Orthorhombic Sn5PbSiO8 from first principles

Sn5PbSiO8 was derived from Sn6SiO8 (F-43m) by replacing 16.7% of the Sn by Pb in an ordered pattern.

Method
r2SCAN: meta-GGA DFT (our DFT code), gave the structure
HSE06: hybrid DFT (VASP), at the r2SCAN geometry
PBEsol: plane-wave DFT (our DFT code), relaxed for itself

Computing times, on virtual CPUs of a shared AMD EPYC server
Method | k-points | One run
r2SCAN (our DFT code) | 5×5×5 | 2.2 min on 1 CPU
PBEsol (our DFT code) | 5×5×5 | 70 s on 1 CPU
HSE06 (VASP) | 3×3×3 | not given
DD-RSH-CAM (our DFT code) | 3×3×3 | 87 s on 2 CPUs
One run is the wall time to compute the 15-atom cell from scratch, at fixed geometry with those k-points, plus any analysis of its bands, orbitals and charges, which differs between methods. One run of DD-RSH-CAM (our DFT code) leaves out the run for its permittivity.

A machine-learned potential finds that this structure, once disturbed, distorts and gains at least 6 meV per atom. Spin-orbit coupling is left out of the properties listed below, though the crystal holds Pb.

Structure
Orthorhombic, Imm2 (No. 44), with a = 7.367 Å, b = 7.480 Å, c = 10.168 Å
O 4d (0, 0.318, 0.8466), 4c (0.316, 0, 0.1624), 4d (0, 0.200, 0.1051), 4c (0.216, 0, 0.8936)
Si 2b (1/2, 0, 0.2542)
Pb 2a (0, 0, 0.7388)
Sn 8e (0.262, 0.265, 0.4987), 2a (0, 0, 0.2467)

Si has 4 O at 1.65 Å; Sn has 4 O at 2.06 to 2.49 Å; Pb has 4 O at 2.24 to 2.62 Å.

Properties
Band gap (eV): r2SCAN gives 1.70, HSE06 gives 2.15, PBEsol gives 1.26
Formation energy (eV/atom): r2SCAN gives −1.672, PBEsol gives −1.598
Volume per atom (Å³): r2SCAN gives 18.68, PBEsol gives 18.33
Harmonic-mean electron mass (m_e): r2SCAN gives 0.494, PBEsol gives 0.464
Long-wavelength refractive index: r2SCAN gives 2.24, PBEsol gives 2.39

In r2SCAN the gap is indirect; the valence edge is mainly Sn s, O p and Sn p.

Stability
At 0 K, r2SCAN finds it unstable, with imaginary vibration at the zone centre (down to 91i cm⁻¹).